Relaxed structures: YC2

In YC2, every Y atom was replaced by La or Lu. Each began in the structure of YC2, and the atoms and the lattice relaxed within its symmetry.

LuC2 (I4/mmm), held on the lattice of YC2, relaxed in PBEsol:
{"group": "I4/mmm", "cell": {"a": 3.624, "c": 6.15}, "sites": [["C", "4e", 0, 0, 0.3933], ["Lu", "2a", 0, 0, 0]]}
